Relaxed structures from a DFT study of interstitial Ru in AlF3 (R-3c)

They can include metastable forms and reference structures, such as a clean host or a free molecule. Learned potentials proposed many of the starting structures, and made any amorphous part.

A periodic cell (16 Al and 48 F atoms), relaxed in HSE06:
64
Lattice="-4.884 -8.4593 0 -9.768 0 0 -4.884 -2.8198 -8.323" pbc="T T T"
Al -14.655 -11.259 -8.32
Al -9.773 -11.256 -8.322
Al -12.211 -7.028 -8.318
Al -7.33 -7.027 -8.32
F -14.24 -9.844 -7.288
F -9.356 -9.849 -7.281
F -16.073 -8.086 -7.291
F -11.186 -8.09 -7.291
F -13.631 -7.381 -7.273
F -8.747 -7.383 -7.271
F -11.792 -5.62 -7.276
F -6.915 -5.621 -7.276
F -13.615 -3.851 -7.301
F -8.734 -3.849 -7.295
F -11.179 -3.151 -7.26
F -6.29 -3.157 -7.26
Al -14.655 -8.438 -6.241
Al -9.771 -8.439 -6.239
Al -12.208 -4.213 -6.236
Al -7.325 -4.209 -6.236
F -15.681 -9.5 -5.214
F -10.795 -9.498 -5.207
F -13.239 -8.796 -5.195
F -8.354 -8.791 -5.189
F -15.065 -7.031 -5.197
F -10.183 -7.028 -5.2
F -13.235 -5.261 -5.207
F -8.357 -5.263 -5.213
F -10.793 -4.56 -5.186
F -5.916 -4.566 -5.183
F -12.624 -2.8 -5.199
F -7.743 -2.8 -5.197
Al -12.214 -9.85 -4.161
Al -7.327 -9.848 -4.159
Al -9.771 -5.617 -4.161
Al -4.884 -5.617 -4.161
F -11.797 -8.441 -3.12
F -6.912 -8.438 -3.121
F -13.627 -6.671 -3.13
F -8.744 -6.674 -3.135
F -11.181 -5.977 -3.103
F -6.298 -5.974 -3.107
F -9.356 -4.211 -3.113
F -4.473 -4.208 -3.118
F -11.187 -2.448 -3.127
F -6.301 -2.439 -3.123
F -8.746 -1.741 -3.109
F -3.859 -1.742 -3.105
Al -12.212 -7.03 -2.079
Al -7.33 -7.026 -2.082
Al -9.769 -2.798 -2.076
Al -4.886 -2.8 -2.076
F -13.249 -8.079 -1.059
F -8.362 -8.084 -1.057
F -10.803 -7.387 -1.025
F -5.926 -7.384 -1.02
F -12.623 -5.617 -1.041
F -7.745 -5.615 -1.041
F -10.794 -3.857 -1.046
F -5.909 -3.859 -1.046
F -8.352 -3.151 -1.026
F -3.468 -3.151 -1.03
F -10.186 -1.389 -1.032
F -5.302 -1.393 -1.033

A periodic cell (16 Al, 48 F and 1 Ru atoms, charge +2), relaxed in HSE06:
65
Lattice="-4.884 -8.4593 0 -9.768 0 0 -4.884 -2.8198 -8.323" pbc="T T T"
F -14.228 -9.894 -7.262
F -9.335 -9.862 -7.312
F -16.089 -8.135 -7.314
F -11.192 -8.121 -7.315
F -13.654 -7.395 -7.317
F -8.742 -7.37 -7.263
F -6.83 -5.661 -7.323
F -11.794 -5.628 -7.315
F -13.67 -3.879 -7.261
F -8.816 -3.943 -7.324
F -11.215 -3.149 -7.313
F -6.339 -3.083 -7.319
Al -7.33 -4.232 -6.518
Al -9.772 -8.479 -6.276
Al -14.673 -8.445 -6.277
Al -12.193 -4.218 -6.277
F -10.827 -9.56 -5.229
F -15.667 -9.479 -5.202
F -8.378 -8.823 -5.203
F -13.241 -8.7 -5.202
F -10.266 -7.11 -5.202
F -15.081 -6.99 -5.232
F -8.334 -5.439 -5.247
F -13.13 -5.33 -5.201
F -10.729 -4.592 -5.232
F -5.771 -4.494 -5.243
F -12.591 -2.838 -5.204
F -7.878 -2.746 -5.241
Al -17.097 -9.867 -4.185
Al -12.245 -9.703 -4.176
Al -14.497 -5.692 -4.176
Al -9.897 -5.746 -4.175
Ru -7.327 -4.228 -3.973
F -6.358 -5.911 -3.157
F -9.271 -4.227 -3.157
F -6.356 -2.547 -3.156
F -11.723 -8.429 -3.1
F -6.945 -8.436 -3.136
F -13.653 -6.781 -3.102
F -8.794 -6.694 -3.119
F -11.262 -5.935 -3.101
F -4.457 -4.265 -3.116
F -11.165 -2.457 -3.137
F -3.877 -1.793 -3.138
F -8.734 -1.722 -3.117
Al -7.362 -7.097 -2.044
Al -12.214 -7.048 -2.039
Al -9.797 -2.764 -2.043
Al -4.827 -2.823 -2.043
F -5.874 -7.386 -1.092
F -7.736 -5.639 -1.076
F -10.79 -3.912 -1.093
F -5.9 -3.874 -1.072
F -8.348 -3.168 -1.075
F -5.323 -1.388 -1.093
F -13.183 -8.159 -1.043
F -8.346 -8.141 -1.014
F -10.767 -7.331 -1.042
F -12.693 -5.653 -1.044
F -3.43 -3.149 -1.012
F -10.213 -1.391 -1.012
Al -14.614 -8.431 -0.024
Al -9.815 -8.434 -0.026
Al -12.21 -4.279 -0.026
Al -7.329 -4.228 -0.004

A periodic cell (16 Al, 48 F and 1 Ru atoms, charge +1, net moment 3 μB), relaxed in DD-RSH-CAM:
65
Lattice="-4.884 -8.4593 0 -9.768 0 0 -4.884 -2.8198 -8.323" pbc="T T T"
Al -14.645 -11.262 -8.305
Al -17.09 -7.063 -8.317
Al -12.221 -7.063 -8.298
F -13.48 -3.786 -7.368
F -14.401 -9.85 -7.288
F -11.143 -8.032 -7.256
F -13.584 -7.507 -7.272
F -8.715 -7.516 -7.311
F -7.138 -5.641 -7.314
F -11.078 -3.323 -7.263
F -9.507 -9.906 -7.183
F -16.032 -7.97 -7.218
F -11.909 -5.689 -7.22
F -8.654 -3.689 -7.242
F -6.165 -3.396 -7.215
Al -12.154 -4.259 -6.256
Al -14.642 -8.468 -6.239
Al -9.761 -8.381 -6.222
Al -7.382 -4.29 -6.232
F -13.27 -8.991 -5.235
F -8.363 -8.844 -5.172
F -10.052 -6.999 -5.198
F -13.384 -5.056 -5.199
F -8.498 -5.126 -5.195
F -6.111 -4.968 -5.195
F -12.379 -2.759 -5.249
Ru -4.873 -2.808 -5.152
F -15.69 -9.387 -5.149
F -10.852 -9.283 -5.09
F -14.831 -7.114 -5.137
F -10.906 -4.701 -5.12
F -7.442 -2.851 -5.129
Al -17.031 -9.82 -4.12
Al -12.266 -9.836 -4.087
Al -4.912 -5.716 -4.117
Al -9.782 -5.634 -4.105
F -3.828 -1.895 -3.156
F -12.011 -8.426 -3.09
F -8.668 -6.593 -3.118
F -13.538 -6.506 -3.081
F -11.111 -6.112 -3.065
F -9.482 -4.238 -3.072
F -4.762 -4.203 -3.146
F -11.156 -2.384 -3.083
F -8.747 -1.879 -3.129
F -7.035 -8.478 -3.037
F -6.219 -6.168 -3.047
F -6.315 -2.27 -2.957
Al -12.205 -7.033 -2.04
Al -7.342 -7.048 -2.029
Al -9.777 -2.836 -2.045
Al -4.908 -2.817 -2.001
F -3.503 -3.328 -1.097
F -13.326 -7.952 -1.03
F -8.423 -7.985 -1.019
F -10.868 -7.548 -1.018
F -12.468 -5.652 -0.995
F -7.624 -5.626 -1.029
F -10.829 -3.778 -0.992
F -5.951 -3.78 -0.974
F -8.391 -3.255 -1.012
F -10.065 -1.404 -1.046
F -5.101 -1.42 -0.978
F -6.006 -7.511 -0.939
Al -9.76 -0.018 -0.018

A periodic cell (16 Al, 48 F and 1 Ru atoms, charge -4), relaxed in DD-RSH-CAM:
65
Lattice="-4.884 -8.4593 0 -9.768 0 0 -4.884 -2.8198 -8.323" pbc="T T T"
Al -7.363 -7.025 -8.305
Al -12.243 -6.915 -8.316
F -7.368 -5.422 -7.548
F -11.233 -3.483 -7.512
F -14.747 -9.748 -7.355
F -13.61 -7.574 -7.415
F -13.72 -3.751 -7.364
F -11.126 -7.893 -7.252
F -6.381 -3.15 -7.335
F -9.518 -9.818 -7.235
F -8.718 -7.456 -7.204
F -8.809 -3.482 -7.223
F -16.029 -7.567 -7.089
F -12.182 -5.626 -7.14
Al -7.501 -4.14 -6.337
Al -9.777 -8.43 -6.184
Al -14.699 -8.333 -6.206
Al -12.484 -4.133 -5.971
F -11.852 -2.476 -5.628
F -6.24 -4.815 -5.514
F -13.229 -8.954 -5.389
F -14.735 -6.833 -5.32
F -8.615 -5.082 -5.332
F -10.893 -9.413 -5.231
F -8.475 -9.001 -5.165
F -7.659 -2.803 -5.154
F -15.614 -9.06 -5.051
F -10.021 -7.058 -5.111
F -10.935 -4.665 -5.129
F -12.504 -6.455 -4.662
Ru -4.718 -3.654 -4.595
Al -12.291 -9.787 -4.182
Al -3.013 -2.054 -4.197
Al -9.832 -5.585 -4.135
Al -14.016 -5.871 -4.015
F -11.854 -8.435 -3.185
F -8.547 -6.379 -3.213
F -8.8 -1.757 -3.164
F -13.924 -7.468 -3.097
F -9.509 -4.113 -3.145
F -11.277 -2.379 -3.134
F -6.392 -2.266 -3.101
F -6.068 -5.914 -2.997
F -6.883 -8.261 -2.925
F -10.928 -6.1 -2.892
F -3.77 -1.302 -2.784
F -13.181 -5.526 -2.472
Al -4.756 -2.793 -2.301
Al -12.348 -7.029 -2.141
Al -7.224 -6.878 -2.113
Al -9.885 -2.704 -2.128
F -10.959 -7.69 -1.199
F -7.617 -5.47 -1.082
F -3.574 -3.484 -1.122
F -8.496 -3.138 -1.058
F -10.177 -1.284 -1.101
F -8.499 -7.753 -0.985
F -10.885 -3.689 -1.038
F -6.026 -3.649 -1.022
F -5.047 -1.493 -0.973
F -13.308 -7.941 -0.927
F -5.983 -7.28 -0.872
F -12.178 -5.816 -0.548
Al -9.913 -8.426 -0.067
Al -4.957 -8.373 -0.001

A periodic cell (16 Al, 48 F and 1 Ru atoms, charge -1, net moment 1 μB), relaxed in DD-RSH-CAM:
65
Lattice="-4.884 -8.4593 0 -9.768 0 0 -4.884 -2.8198 -8.323" pbc="T T T"
Al -12.228 -7.039 -8.274
Al -9.786 -2.819 -8.292
F -9.473 -9.805 -7.375
F -6.941 -5.575 -7.433
F -14.367 -9.823 -7.291
F -15.993 -7.963 -7.289
F -11.1 -7.949 -7.27
F -8.649 -7.485 -7.288
F -11.879 -5.581 -7.342
F -13.505 -3.653 -7.289
F -8.659 -3.719 -7.308
F -11.08 -3.238 -7.204
F -6.219 -3.209 -7.237
F -13.567 -7.389 -7.146
Al -9.757 -8.474 -6.287
Al -7.307 -4.241 -6.305
Al -14.647 -8.436 -6.233
Al -12.13 -4.23 -6.209
F -8.418 -5.309 -5.554
F -10.845 -9.462 -5.252
F -8.395 -8.972 -5.284
F -10.112 -7.103 -5.295
F -13.28 -5.189 -5.304
F -5.921 -4.705 -5.276
F -15.728 -9.415 -5.226
F -13.286 -8.939 -5.204
F -14.935 -7.064 -5.166
F -10.839 -4.787 -5.176
F -7.623 -2.86 -5.162
F -12.443 -2.845 -5.123
Al -12.199 -9.858 -4.169
Al -7.332 -9.834 -4.162
Al -14.558 -5.609 -4.216
Al -9.604 -6.031 -4.031
F -11.879 -8.436 -3.156
F -7.014 -8.379 -3.225
F -13.427 -6.529 -3.214
F -4.515 -4.144 -3.205
F -9.55 -3.967 -3.169
F -9.304 -7.656 -3.128
F -5.986 -6.025 -3.088
Ru -7.737 -4.938 -3.129
F -6.253 -2.372 -3.127
F -8.657 -1.753 -3.051
F -3.808 -1.817 -3.1
F -11.075 -6.035 -3.031
F -11.151 -2.203 -3.04
Al -7.747 -7.104 -2.224
Al -12.175 -7.037 -2.093
Al -4.878 -2.805 -2.086
Al -9.787 -2.723 -2.04
F -13.334 -7.971 -1.132
F -6.05 -7.551 -1.08
F -10.859 -3.778 -1.089
F -5.99 -3.804 -1.093
F -3.539 -3.288 -1.053
F -8.42 -8.081 -0.961
F -10.897 -7.528 -0.972
F -12.498 -5.641 -1.029
F -8.438 -3.252 -0.981
F -10.061 -1.408 -0.95
F -5.213 -1.435 -1.003
F -7.712 -5.716 -0.702
Al -4.923 -8.391 -0.046
Al -12.191 -4.215 -0.022

A periodic cell (16 Al, 48 F and 1 Ru atoms, charge -2), relaxed in DD-RSH-CAM:
65
Lattice="-4.884 -8.4593 0 -9.768 0 0 -4.884 -2.8198 -8.323" pbc="T T T"
Al -9.737 -11.226 -8.3
Al -9.836 -2.866 -8.298
F -13.595 -7.538 -7.454
F -9.568 -9.719 -7.393
F -6.985 -5.527 -7.408
F -11.257 -3.099 -7.367
F -6.312 -3.148 -7.376
F -14.449 -9.875 -7.291
F -16.008 -7.926 -7.329
F -11.041 -7.668 -7.345
F -8.615 -7.428 -7.275
F -12.002 -5.457 -7.344
F -8.758 -3.763 -7.218
F -13.635 -3.602 -7.144
Al -14.636 -8.411 -6.332
Al -9.804 -8.327 -6.322
Al -7.279 -4.166 -6.298
Al -12.093 -4.181 -6.244
F -14.744 -6.937 -5.385
F -5.763 -4.549 -5.382
F -10.919 -9.268 -5.302
F -13.32 -8.915 -5.273
F -8.449 -8.905 -5.284
F -9.969 -6.951 -5.253
F -10.729 -4.459 -5.336
F -15.761 -9.217 -5.207
F -8.109 -5.159 -5.245
F -7.54 -2.759 -5.225
F -12.455 -2.708 -5.184
F -13.118 -5.106 -5.137
Al -14.525 -5.554 -4.291
Al -12.218 -9.793 -4.211
Al -7.344 -9.769 -4.157
Al -9.552 -6.612 -3.605
F -6.097 -6.136 -3.434
F -12.108 -8.399 -3.152
F -9.71 -8.196 -3.163
F -4.616 -4.165 -3.188
F -6.218 -2.259 -3.194
F -7.149 -8.379 -3.104
F -13.545 -6.491 -3.104
F -11.131 -6.113 -3.065
F -11.081 -2.164 -3.094
F -3.747 -1.92 -3.091
F -8.658 -1.823 -3.139
Ru -7.84 -5.218 -2.998
F -9.542 -4.099 -3.002
Al -12.234 -7.019 -2.055
Al -4.911 -2.787 -2.108
Al -9.759 -2.726 -2.053
Al -7.418 -7.098 -1.718
F -5.788 -7.599 -1.246
F -6.012 -3.814 -1.204
F -10.904 -3.686 -1.075
F -8.423 -8.307 -0.982
F -13.218 -7.982 -0.974
F -10.836 -7.473 -1.049
F -12.5 -5.604 -1.02
F -3.583 -3.274 -1.04
F -8.418 -3.188 -1.006
F -5.285 -1.467 -0.993
F -9.995 -1.386 -0.957
Al -7.446 -4.637 -0.409
F -7.369 -6.442 -0.035
Al -2.439 -4.155 -0.027

A periodic cell (16 Al, 48 F and 1 Ru atoms, charge +2), relaxed in DD-RSH-CAM:
65
Lattice="-4.884 -8.4593 0 -9.768 0 0 -4.884 -2.8198 -8.323" pbc="T T T"
Al -12.213 -7.048 -8.321
F -14.348 -9.903 -7.254
F -9.461 -9.853 -7.325
F -16.019 -8.031 -7.326
F -11.13 -8.008 -7.302
F -13.587 -7.507 -7.305
F -8.674 -7.469 -7.257
F -6.938 -5.654 -7.343
F -11.924 -5.631 -7.302
F -8.758 -3.853 -7.343
F -13.618 -3.772 -7.254
F -11.161 -3.262 -7.327
F -6.291 -3.179 -7.343
Al -7.329 -4.229 -6.51
Al -14.674 -8.451 -6.275
Al -9.767 -8.477 -6.275
Al -12.198 -4.214 -6.275
F -10.881 -9.466 -5.231
F -15.736 -9.371 -5.204
F -8.437 -8.937 -5.206
F -13.305 -8.828 -5.193
F -10.123 -7.102 -5.194
F -14.973 -6.989 -5.234
F -8.341 -5.312 -5.243
F -13.209 -5.21 -5.191
F -10.782 -4.685 -5.233
F -5.883 -4.562 -5.24
F -12.463 -2.833 -5.206
F -7.761 -2.807 -5.24
Al -17.097 -9.867 -4.183
Al -12.242 -9.726 -4.172
Al -14.519 -5.683 -4.172
Al -9.88 -5.733 -4.171
Ru -7.326 -4.227 -3.893
F -6.328 -5.98 -3.152
F -9.345 -4.22 -3.154
F -6.313 -2.484 -3.151
F -11.835 -8.435 -3.105
F -7.064 -8.437 -3.137
F -13.604 -6.683 -3.106
F -8.739 -6.599 -3.123
F -11.202 -6.028 -3.106
F -4.57 -4.264 -3.121
F -11.107 -2.354 -3.138
F -3.818 -1.894 -3.139
F -8.678 -1.821 -3.123
Al -7.359 -7.091 -2.048
Al -12.214 -7.048 -2.045
Al -9.793 -2.771 -2.048
Al -4.834 -2.822 -2.048
F -5.923 -7.485 -1.106
F -7.62 -5.638 -1.071
F -10.851 -3.818 -1.107
F -5.96 -3.774 -1.068
F -8.404 -3.269 -1.071
F -5.211 -1.38 -1.107
F -13.239 -8.061 -1.047
F -8.399 -8.029 -1.012
F -10.823 -7.429 -1.047
F -12.578 -5.652 -1.048
F -3.5 -3.252 -1.013
F -10.087 -1.4 -1.013
Al -14.617 -8.431 -0.028
Al -9.814 -8.438 -0.029
Al -12.208 -4.275 -0.029

A periodic cell (16 Al, 48 F and 1 Ru atoms, charge +3, atomic moments summing to 1 μB), relaxed in r2SCAN:
65
Lattice="-4.884 -8.4593 0 -9.768 0 0 -4.884 -2.8198 -8.323" pbc="T T T"
F -8.973 -7.097 -7.387
F -11.43 -5.599 -7.39
F -8.908 -4.222 -7.387
F -14.155 -9.872 -7.302
F -9.383 -9.831 -7.283
F -16.129 -8.189 -7.304
F -13.685 -7.317 -7.308
F -13.593 -3.879 -7.28
F -6.334 -3.212 -7.282
F -11.286 -8.129 -7.213
F -6.855 -5.707 -7.213
F -11.175 -3.079 -7.215
Al -14.654 -8.458 -6.298
Al -9.783 -8.42 -6.261
Al -7.357 -4.261 -6.26
Al -12.17 -4.238 -6.259
F -15.601 -9.584 -5.255
F -13.2 -8.719 -5.265
F -8.258 -8.746 -5.348
F -15.154 -7.068 -5.266
F -13.21 -5.397 -5.341
F -7.842 -2.777 -5.348
F -10.191 -7.064 -5.191
F -8.324 -5.292 -5.188
F -10.79 -4.56 -5.193
F -10.706 -9.643 -5.144
F -5.838 -4.447 -5.138
F -12.769 -2.832 -5.135
Al -12.398 -9.833 -4.173
Al -16.972 -9.729 -4.17
Al -14.594 -5.818 -4.172
Ru -4.894 -2.821 -4.239
Al -9.769 -5.64 -4.116
F -6.551 -2.624 -3.25
F -6.785 -8.382 -3.155
F -13.635 -6.857 -3.163
F -4.23 -4.36 -3.245
F -8.891 -1.68 -3.158
F -3.884 -1.48 -3.247
F -11.78 -8.522 -3.123
F -8.74 -6.732 -3.137
F -11.23 -5.986 -3.138
F -6.27 -5.946 -3.124
F -9.343 -4.2 -3.14
F -11.261 -2.458 -3.12
Al -12.221 -7.064 -2.096
Al -7.312 -7.05 -2.093
Al -9.779 -2.806 -2.096
F -10.788 -7.301 -1.062
F -7.826 -5.688 -1.065
F -12.683 -5.608 -1.054
F -10.701 -3.932 -1.067
F -8.286 -3.134 -1.057
F -8.338 -8.175 -1.045
F -13.207 -8.116 -1.027
F -5.911 -7.373 -1.017
F -5.862 -3.997 -0.954
F -3.379 -3.077 -0.95
F -10.198 -1.431 -1.018
F -5.415 -1.385 -0.953
Al -9.817 -8.333 -0.062
Al -12.079 -4.254 -0.063
Al -7.415 -4.332 -0.064
Al -4.887 -2.82 -0.1
Al -14.655 -8.46 -0.032
